Relaxed structures: Cd5Se3Te2

In Cd5Se3Te2, every Cd atom was replaced by Mg or Pb. Each began in the structure of Cd5Se3Te2, and the atoms and the lattice relaxed within its symmetry.

Mg5Se3Te2 (Imm2), relaxed in PBEsol:
{"group": "Imm2", "cell": {"a": 4.34, "b": 21.829, "c": 6.082}, "sites": [["Mg", "2b", 0, 0.5, 0.0155], ["Mg", "4d", 0, 0.0925, 0.0151], ["Mg", "4d", 0, 0.3078, 0.9745], ["Se", "2a", 0, 0, 0.7509], ["Se", "4d", 0, 0.4075, 0.7493], ["Te", "4d", 0, 0.1964, 0.7529]]}
